Relaxed structures: AgAlS2

Shear strain was applied to AgAlS2 between [110] and [001]. The strain is the decrease of the right angle between them, in hundredths of a radian. Only the atoms relaxed in the strained cells.

AgAlS2 (I-42d), relaxed in vdW-DF2 (VASP):
{"group": "I-42d", "cell": {"a": 5.924, "c": 10.531}, "sites": [["Ag", "4a", 0, 0, 0], ["Al", "4b", 0, 0, 0.5], ["S", "8d", 0.1964, 0.75, 0.625]]}

AgAlS2 (I-42d), +1.5% shear strain between [110] and [001], relaxed in HSE06 (VASP):
{"group": "Cc", "cell": {"a": 8.114, "b": 8.114, "c": 6.54, "beta": 127.48}, "sites": [["Ag", "4a", 0.3722, 0.3783, 0.4999], ["Al", "4a", 0.3754, 0.1254, 0.0001], ["S", "4a", 0.0259, 0.1494, 0.7526], ["S", "4a", 0.4765, 0.1027, 0.7474]]}

AgAlS2 (I-42d), +1.5% shear strain between [110] and [001], relaxed in PBEsol (VASP):
{"group": "Cc", "cell": {"a": 7.958, "b": 7.958, "c": 6.518, "beta": 126.76}, "sites": [["Ag", "4a", 0.3718, 0.3792, 0.4999], ["Al", "4a", 0.3757, 0.1253, 0.0001], ["S", "4a", 0.0215, 0.1451, 0.7532], ["S", "4a", 0.481, 0.1079, 0.7468]]}

AgAlS2 (I-42d), +1.5% shear strain between [110] and [001], relaxed in r2SCAN (VASP):
{"group": "Cc", "cell": {"a": 8.094, "b": 8.093, "c": 6.518, "beta": 127.52}, "sites": [["Ag", "4a", 0.3717, 0.38, 0.4999], ["Al", "4a", 0.3758, 0.1252, 0.0001], ["S", "4a", 0.0257, 0.1493, 0.7537], ["S", "4a", 0.4768, 0.1041, 0.7463]]}

AgAlS2 (I-42d), +1.5% shear strain between [110] and [001], relaxed in vdW-DF2 (VASP):
{"group": "Cc", "cell": {"a": 8.377, "b": 8.377, "c": 6.68, "beta": 127.97}, "sites": [["Ag", "4a", 0.3723, 0.3786, 0.4999], ["Al", "4a", 0.3755, 0.1253, 0.0001], ["S", "4a", 0.0294, 0.1529, 0.753], ["S", "4a", 0.4729, 0.0994, 0.7471]]}

AgAlS2 (I-42d), +3% shear strain between [110] and [001], relaxed in HSE06 (VASP):
{"group": "Cc", "cell": {"a": 8.115, "b": 8.114, "c": 6.492, "beta": 126.94}, "sites": [["Ag", "4a", 0.3694, 0.3817, 0.4998], ["Al", "4a", 0.3759, 0.1257, 0.0002], ["S", "4a", 0.0283, 0.1505, 0.7553], ["S", "4a", 0.4764, 0.1038, 0.7447]]}

AgAlS2 (I-42d), +3% shear strain between [110] and [001], relaxed in PBEsol (VASP):
{"group": "Cc", "cell": {"a": 7.959, "b": 7.958, "c": 6.471, "beta": 126.21}, "sites": [["Ag", "4a", 0.3686, 0.383, 0.4997], ["Al", "4a", 0.3763, 0.1256, 0.0003], ["S", "4a", 0.0243, 0.1463, 0.7562], ["S", "4a", 0.4808, 0.1093, 0.7438]]}

AgAlS2 (I-42d), +3% shear strain between [110] and [001], relaxed in r2SCAN (VASP):
{"group": "Cc", "cell": {"a": 8.094, "b": 8.093, "c": 6.47, "beta": 126.98}, "sites": [["Ag", "4a", 0.3684, 0.3844, 0.4997], ["Al", "4a", 0.3765, 0.1254, 0.0003], ["S", "4a", 0.0286, 0.1508, 0.7571], ["S", "4a", 0.4764, 0.1057, 0.7429]]}

AgAlS2 (I-42d), +3% shear strain between [110] and [001], relaxed in vdW-DF2 (VASP):
{"group": "Cc", "cell": {"a": 8.378, "b": 8.377, "c": 6.63, "beta": 127.44}, "sites": [["Ag", "4a", 0.3695, 0.3821, 0.4996], ["Al", "4a", 0.376, 0.1257, 0.0003], ["S", "4a", 0.0319, 0.154, 0.7558], ["S", "4a", 0.4726, 0.1006, 0.7443]]}

AgAlS2 (I-42d), +4.5% shear strain between [110] and [001], relaxed in HSE06 (VASP):
{"group": "Cc", "cell": {"a": 8.116, "b": 8.114, "c": 6.444, "beta": 126.4}, "sites": [["Ag", "4a", 0.3667, 0.3845, 0.4995], ["Al", "4a", 0.3763, 0.1261, 0.0005], ["S", "4a", 0.0306, 0.1512, 0.7576], ["S", "4a", 0.4764, 0.1048, 0.7423]]}

AgAlS2 (I-42d), +4.5% shear strain between [110] and [001], relaxed in PBEsol (VASP):
{"group": "Cc", "cell": {"a": 7.96, "b": 7.958, "c": 6.424, "beta": 125.66}, "sites": [["Ag", "4a", 0.3653, 0.387, 0.4993], ["Al", "4a", 0.3771, 0.1259, 0.0007], ["S", "4a", 0.027, 0.1475, 0.7592], ["S", "4a", 0.4806, 0.1107, 0.7408]]}

AgAlS2 (I-42d), +4.5% shear strain between [110] and [001], relaxed in r2SCAN (VASP):
{"group": "Cc", "cell": {"a": 8.095, "b": 8.093, "c": 6.422, "beta": 126.44}, "sites": [["Ag", "4a", 0.3652, 0.3887, 0.4993], ["Al", "4a", 0.3772, 0.1257, 0.0005], ["S", "4a", 0.0314, 0.1521, 0.7604], ["S", "4a", 0.4761, 0.1072, 0.7398]]}

AgAlS2 (I-42d), +4.5% shear strain between [110] and [001], relaxed in vdW-DF2 (VASP):
{"group": "Cc", "cell": {"a": 8.379, "b": 8.377, "c": 6.581, "beta": 126.91}, "sites": [["Ag", "4a", 0.3667, 0.3857, 0.4992], ["Al", "4a", 0.3766, 0.126, 0.0006], ["S", "4a", 0.0343, 0.1551, 0.7587], ["S", "4a", 0.4724, 0.1019, 0.7415]]}
